Crystal record: Mg3Sn2ZnO6 (Pm)

The starting structure is that of SnO (P4/nmm), with 1/2 of the Sn replaced by Mg and 1/6 of the Sn replaced by Zn in one ordered arrangement.

How was it computed?
We optimised the atoms and lattice with plane-wave rVV10 in our DFT code, keeping the symmetry. We then ran the hybrid HSE06 (our DFT code) on the result. For comparison we relaxed it with r2SCAN+rVV10 (our DFT code).

Computing times, on virtual CPUs of a shared AMD EPYC server
Method | k-points | One run
rVV10 (our DFT code) | 9×8×3 | 91 s on 1 CPU
r2SCAN+rVV10 (our DFT code) | 9×8×3 | 73 s on 1 CPU
mTASK (VASP) | 9×8×3 | not given
B3LYP (our DFT code) | 5×4×2 | 87 s on 1 CPU
HSE06 (our DFT code) | 9×8×3 | 1.7 min on 6 CPUs
HSE06 (VASP) | 10×8×4 | not given
HSE06+BSE (VASP) | 7×6×3 | not given
One run is the wall time to compute the 12-atom cell from scratch, at fixed geometry with those k-points, plus any analysis of its bands, orbitals and charges, which differs between methods. HSE06 (VASP) takes its exact exchange from every second k-point along each axis. The time of a method with +BSE in its name includes its semilocal bands and screening, but not the run whose gap it borrows.

The geometry comes from the rVV10 functional, which tends to make lattice constants too large, by up to about 3%.

Where are the atoms?
Monoclinic, Pm (No. 6), with a = 3.770 Å, b = 4.204 Å, c = 10.081 Å, β = 90.2°
O 1b (0.089, 1/2, 0.2300), 1a (0.095, 0, 0.0178), 1b (0.589, 1/2, 0.5210), 1a (0.576, 0, 0.3158), 1b (0.075, 1/2, 0.8127), 1a (0.079, 0, 0.6031)
Mg 1b (0.586, 1/2, 0.3176), 1a (0.581, 0, 0.5173), 1b (0.099, 1/2, 0.6095)
Zn 1a (0.062, 0, 0.2235)
Sn 1b (0.346, 1/2, 0.0099), 1a (0.822, 0, 0.8219)

What does the calculation predict?
Property | rVV10 | HSE06 | r2SCAN+rVV10
Band gap (eV) | 1.90 | 2.81 | 2.37
Formation energy (eV/atom) | −2.066 | n/a | −2.109
Volume per atom (Å³) | 13.32 | n/a | 12.64
Bulk modulus (GPa) | 99 | n/a | 114

In rVV10 the gap is indirect; the valence edge is mainly O p and Sn s; the conduction edge is mainly Sn p and O p. Excitons were added by the Bethe-Salpeter equation (HSE06+BSE, in VASP), on r2SCAN bands moved rigidly to the gap of HSE06. In tests, such excitons' binding energies lay 10 to 90% above those of published calculations. The ions are held still. In a polar crystal their screening weakens the real binding, at times severalfold if it is well under 1 eV. HSE06's gap is often 1 to 3 eV too narrow in a wide-gap crystal, and about 1 eV in a thin film, which puts the excitons too low by as much, and an index up to 15% too high. In HSE06+BSE, the lowest direct exciton's binding energy is 0.47 eV and the lowest bright exciton's energy is 2.39 eV. The binding energy counts from the smallest direct gap, and that exciton is bright.

What is known of its stability?
At 0 K, rVV10 finds no imaginary vibration at the zone centre.